Computed properties of TaMoSi (Pnma)

The starting structure is a calculated one from the Alexandria database (agm002187743).

How was it computed?
Structure relaxed by r2SCAN in the program VASP. Also run on that structure: optB86b-vdW (VASP). Relaxed separately: the machine-learned potential SevenNet-l3i5 and vdW-DF2 (VASP).

Computing times, on virtual CPUs of a shared Intel Xeon server
Method | k-points | One run
r2SCAN (VASP) | 5×9×4 | not given
r2SCAN (GPAW) | 5×9×4 | 4.5 min on 8 CPUs
optB86b-vdW (VASP) | 5×9×4 | not given
vdW-DF2 (VASP) | 5×9×4 | not given
SevenNet-l3i5 | n/a | under 1 s on 1 CPU
One run is the wall time to compute the 12-atom cell from scratch, at fixed geometry with those k-points, plus any analysis of its bands, orbitals and charges, which differs between methods.

vdW-DF2 is the second nonlocal van der Waals functional, made for molecules. The density of states is a broadened average over interpolated bands, and can be 20% or more from the value at the Fermi level itself. The k-mesh alone can make changes of about 3% in the density of states, so its trend here is hardly resolved.

Where are the atoms?
{"space_group": "Pnma (No. 62)", "abc_angstrom": [6.798, 3.367, 8.057], "angles": [90, 90, 90], "sites": [["Si", "4c", 0.2567, 0.25, 0.1409], ["Mo", "4c", 0.1392, 0.25, 0.4359], ["Ta", "4c", 0.0386, 0.25, 0.8382]]}

What does the calculation predict?
Method | Formation energy (eV/atom) | Volume per atom (Å³) | Bulk modulus (GPa) | Density of states within 0.4 eV of E_F (states/eV per atom)
r2SCAN | −0.476 | 15.37 | n/a | 0.62
SevenNet-l3i5 | −0.534 | 15.64 | 210 | n/a
optB86b-vdW | n/a | n/a | n/a | 0.67
vdW-DF2 | −0.228 | 16.37 | n/a | 0.72

It has no band gap in r2SCAN, and the states at the Fermi level are mainly Mo d and Ta d.

What is known of its stability?
At 0 K, SevenNet-l3i5 finds no imaginary vibration in a supercell of 24 atoms.